Relaxed structures: In3GaSe3S

Biaxial strain was applied to In3GaSe3S in the (0001) plane. Positive strain is tensile. Indices refer to the conventional cell of the ordered crystal (P3m1). The atoms and the rest of the lattice relaxed, so that the only stress is the imposed one.

In3GaSe3S (P3m1), -1.5% biaxial strain in the (0001) plane, relaxed in PBE+D3(BJ) (GPAW):
{"group": "P3m1", "cell": {"a": 3.858, "c": 16.553}, "sites": [["Ga", "1a", 0, 0, 0.6687], ["In", "1a", 0, 0, 0.8266], ["In", "1c", "2/3", "1/3", 0.1622], ["In", "1c", "2/3", "1/3", 0.3302], ["S", "1a", 0, 0, 0.0901], ["Se", "1a", 0, 0, 0.4135], ["Se", "1c", "2/3", "1/3", 0.599], ["Se", "1c", "2/3", "1/3", 0.9096]]}

In3GaSe3S (P3m1), -3% biaxial strain in the (0001) plane, relaxed in PBE+D3(BJ) (GPAW):
{"group": "P3m1", "cell": {"a": 3.8, "c": 16.694}, "sites": [["Ga", "1a", 0, 0, 0.6694], ["In", "1a", 0, 0, 0.8257], ["In", "1c", "2/3", "1/3", 0.1632], ["In", "1c", "2/3", "1/3", 0.3295], ["S", "1a", 0, 0, 0.0896], ["Se", "1a", 0, 0, 0.4141], ["Se", "1c", "2/3", "1/3", 0.5986], ["Se", "1c", "2/3", "1/3", 0.9101]]}

In3GaSe3S (P3m1), -4.5% biaxial strain in the (0001) plane, relaxed in PBE+D3(BJ) (GPAW):
{"group": "P3m1", "cell": {"a": 3.741, "c": 16.825}, "sites": [["Ga", "1a", 0, 0, 0.67], ["In", "1a", 0, 0, 0.8249], ["In", "1c", "2/3", "1/3", 0.164], ["In", "1c", "2/3", "1/3", 0.3288], ["S", "1a", 0, 0, 0.089], ["Se", "1a", 0, 0, 0.4146], ["Se", "1c", "2/3", "1/3", 0.5982], ["Se", "1c", "2/3", "1/3", 0.9106]]}

In3GaSe3S (P3m1), -4.5% biaxial strain in the (0001) plane, other dimensions held, relaxed in PBE+D3(BJ) (GPAW):
{"group": "P3m1", "cell": {"a": 3.741, "c": 16.404}, "sites": [["Ga", "1a", 0, 0, 0.6684], ["In", "1a", 0, 0, 0.8263], ["In", "1c", "2/3", "1/3", 0.1624], ["In", "1c", "2/3", "1/3", 0.3303], ["S", "1a", 0, 0, 0.086], ["Se", "1a", 0, 0, 0.4178], ["Se", "1c", "2/3", "1/3", 0.5953], ["Se", "1c", "2/3", "1/3", 0.9136]]}
